Relaxed structures: BaCu2Si

Films of BaCu2Si were cut with (010) or (100) faces. Each has the bulk's composition, and bare surfaces. Indices refer to the conventional cell of the ordered crystal (Pmmn). The in-plane lattice was held at the bulk's, and all atoms relaxed.

BaCu2Si (Pmmn), relaxed in vdW-DF3-opt2 (Quantum ESPRESSO):
{"group": "Pmmn", "origin": 2, "cell": {"a": 4.189, "b": 6.536, "c": 6.062}, "sites": [["Ba", "2a", 0.25, 0.25, 0.1027], ["Cu", "4e", 0.25, 0.0583, 0.5814], ["Si", "2b", 0.25, 0.75, 0.3484]]}

BaCu2Si (Pmmn), relaxed in rev-vdW-DF2 (CP2K):
{"group": "Pmmn", "origin": 2, "cell": {"a": 4.221, "b": 6.613, "c": 6.123}, "sites": [["Ba", "2a", 0.25, 0.25, 0.1043], ["Cu", "4e", 0.25, 0.0569, 0.5837], ["Si", "2b", 0.25, 0.75, 0.348]]}

The (010) surface of BaCu2Si (Pmmn), 13.1 Å film, relaxed in r2SCAN (our DFT code):
16
Lattice="6.0874 0 0 0 4.1883 0 0 0 25.2837" pbc="T T F"
Cu 3.908 2.094 6.684
Ba 0.821 2.094 7.378
Si 3.984 0 7.716
Cu 3.55 2.094 9.03
Cu 2.545 0 9.708
Ba 5.495 0 10.931
Si 2.204 2.094 11.003
Cu 2.586 0 12.199
Cu 3.501 2.094 13.085
Si 3.883 0 14.281
Ba 0.592 2.094 14.353
Cu 3.542 2.094 15.575
Cu 2.538 0 16.254
Si 2.104 2.094 17.568
Ba 5.266 0 17.906
Cu 2.179 0 18.6

The (010) surface of BaCu2Si (Pmmn), 13.1 Å film, relaxed in PBEsol (our DFT code):
16
Lattice="6.0027 0 0 0 4.1608 0 0 0 25.2837" pbc="T T F"
Cu 3.904 2.08 6.717
Ba 0.856 2.08 7.505
Si 3.99 0 7.778
Cu 3.598 2.08 9.079
Cu 2.524 0 9.721
Ba 5.433 0 10.973
Si 2.196 2.08 11.01
Cu 2.531 0 12.206
Cu 3.472 2.08 13.077
Si 3.806 0 14.274
Ba 0.57 2.08 14.311
Cu 3.479 2.08 15.563
Cu 2.405 0 16.205
Si 2.012 2.08 17.505
Ba 5.146 0 17.779
Cu 2.099 0 18.567

The (010) surface of BaCu2Si (Pmmn), 13.1 Å film, relaxed in vdW-DF3-opt2 (Quantum ESPRESSO):
16
Lattice="6.061 0 0 0 4.1889 0 0 0 25.2837" pbc="T T F"
Cu 3.901 2.094 6.683
Ba 0.834 2.094 7.488
Si 4.027 0 7.763
Cu 3.606 2.094 9.082
Cu 2.516 0 9.702
Ba 5.463 0 10.965
Si 2.155 2.094 11.012
Cu 2.541 0 12.224
Cu 3.52 2.094 13.06
Si 3.906 0 14.272
Ba 0.598 2.094 14.319
Cu 3.545 2.094 15.582
Cu 2.455 0 16.201
Si 2.034 2.094 17.521
Ba 5.227 0 17.796
Cu 2.16 0 18.601

The (010) surface of BaCu2Si (Pmmn), 13.1 Å film, relaxed in rev-vdW-DF2 (CP2K):
16
Lattice="6.1191 0 0 0 4.2218 0 0 0 25.2837" pbc="T T F"
Cu 3.919 2.111 6.642
Ba 0.834 2.111 7.437
Si 4.057 0 7.719
Cu 3.648 2.111 9.073
Cu 2.54 0 9.67
Ba 5.515 0 10.949
Si 2.174 2.111 11.003
Cu 2.553 0 12.216
Cu 3.566 2.111 13.068
Si 3.945 0 14.28
Ba 0.604 2.111 14.335
Cu 3.579 2.111 15.614
Cu 2.471 0 16.211
Si 2.062 2.111 17.564
Ba 5.285 0 17.847
Cu 2.2 0 18.642

The (100) surface of BaCu2Si (Pmmn), 12.5 Å film, relaxed in r2SCAN (our DFT code):
24
Lattice="6.6265 0 0 0 6.0874 0 0 0 23.4044" pbc="T T F"
Ba 0 5.652 5.913
Si 3.313 3.854 6.529
Cu 1.215 2.799 6.563
Cu 5.412 2.799 6.563
Ba 3.313 0.664 8.303
Si 0 2.233 8.559
Cu 2.092 3.572 8.648
Cu 4.534 3.572 8.648
Ba 0 5.474 10.552
Cu 1.249 2.555 10.659
Cu 5.377 2.555 10.659
Si 3.313 3.878 10.708
Si 0 2.21 12.696
Cu 2.064 3.532 12.746
Cu 4.562 3.532 12.746
Ba 3.313 0.613 12.852
Cu 1.221 2.515 14.756
Cu 5.405 2.515 14.756
Si 3.313 3.854 14.845
Ba 0 5.424 15.101
Cu 2.099 3.289 16.841
Cu 4.528 3.289 16.841
Si 0 2.233 16.876
Ba 3.313 0.435 17.492

The (100) surface of BaCu2Si (Pmmn), 12.5 Å film, relaxed in PBEsol (our DFT code):
24
Lattice="6.5454 0 0 0 6.0027 0 0 0 23.4044" pbc="T T F"
Ba 0 5.523 6.043
Cu 1.212 2.683 6.569
Cu 5.333 2.683 6.569
Si 3.273 3.8 6.553
Ba 3.273 0.655 8.35
Si 0 2.204 8.582
Cu 2.045 3.556 8.648
Cu 4.5 3.556 8.648
Ba 0 5.382 10.579
Cu 1.244 2.486 10.662
Cu 5.302 2.486 10.662
Si 3.273 3.798 10.701
Si 0 2.205 12.703
Cu 2.029 3.517 12.742
Cu 4.516 3.517 12.742
Ba 3.273 0.621 12.826
Cu 1.227 2.447 14.756
Cu 5.318 2.447 14.756
Si 3.273 3.799 14.822
Ba 0 5.348 15.054
Cu 2.061 3.32 16.835
Cu 4.485 3.32 16.835
Si 0 2.203 16.851
Ba 3.273 0.48 17.362

The (100) surface of BaCu2Si (Pmmn), 12.5 Å film, relaxed in vdW-DF3-opt2 (Quantum ESPRESSO):
24
Lattice="6.5369 0 0 0 6.061 0 0 0 23.4044" pbc="T T F"
Ba 0 5.56 6.011
Cu 1.225 2.68 6.538
Cu 5.312 2.68 6.538
Si 3.268 3.869 6.506
Ba 3.268 0.659 8.353
Si 0 2.142 8.567
Cu 2.028 3.595 8.628
Cu 4.509 3.595 8.628
Ba 0 5.416 10.588
Cu 1.267 2.494 10.656
Cu 5.269 2.494 10.656
Si 3.268 3.928 10.698
Si 0 2.133 12.706
Cu 2.001 3.567 12.749
Cu 4.536 3.567 12.749
Ba 3.268 0.645 12.816
Cu 1.241 2.466 14.776
Cu 5.296 2.466 14.776
Si 3.268 3.919 14.838
Ba 0 5.402 15.051
Si 0 2.192 16.898
Cu 2.043 3.381 16.866
Cu 4.494 3.381 16.866
Ba 3.268 0.501 17.393

The (100) surface of BaCu2Si (Pmmn), 12.5 Å film, relaxed in rev-vdW-DF2 (CP2K):
24
Lattice="6.6154 0 0 0 6.1191 0 0 0 23.4044" pbc="T T F"
Ba 0 5.6 5.93
Cu 1.232 2.683 6.482
Cu 5.384 2.683 6.482
Si 3.308 3.868 6.469
Ba 3.308 0.659 8.321
Si 0 2.166 8.54
Cu 2.038 3.633 8.592
Cu 4.578 3.633 8.592
Cu 1.285 2.493 10.646
Cu 5.331 2.493 10.646
Ba 0 5.456 10.579
Si 3.308 3.935 10.682
Si 0 2.184 12.723
Ba 3.308 0.663 12.825
Cu 2.023 3.626 12.759
Cu 4.592 3.626 12.759
Cu 1.27 2.486 14.812
Cu 5.345 2.486 14.812
Si 3.308 3.954 14.864
Ba 0 5.46 15.083
Si 0 2.251 16.936
Cu 2.076 3.436 16.923
Cu 4.539 3.436 16.923
Ba 3.308 0.52 17.474
